Relaxed structures: TmVO4

Films of TmVO4 with (001) faces were cut to different thicknesses. Each has the bulk's composition, and bare surfaces. The in-plane lattice was held at the bulk's, and all atoms relaxed.

The (001) surface of TmVO4 (I41/a), 5.5 Å film, spin-polarized, relaxed in PBEsol:
12
Lattice="4.9853 0 0 0 4.9853 0 0 0 17.5532" pbc="T T F"
O 3.625 0.861 6.516
O 1.36 4.124 6.516
V 2.493 0 7.415
Tm 0 2.493 7.526
O 1.629 1.282 8.289
O 3.356 3.703 8.289
O 4.122 1.282 9.264
O 0.864 3.703 9.264
Tm 2.493 2.493 10.027
V 0 0 10.139
O 1.132 0.861 11.037
O 3.853 4.124 11.037
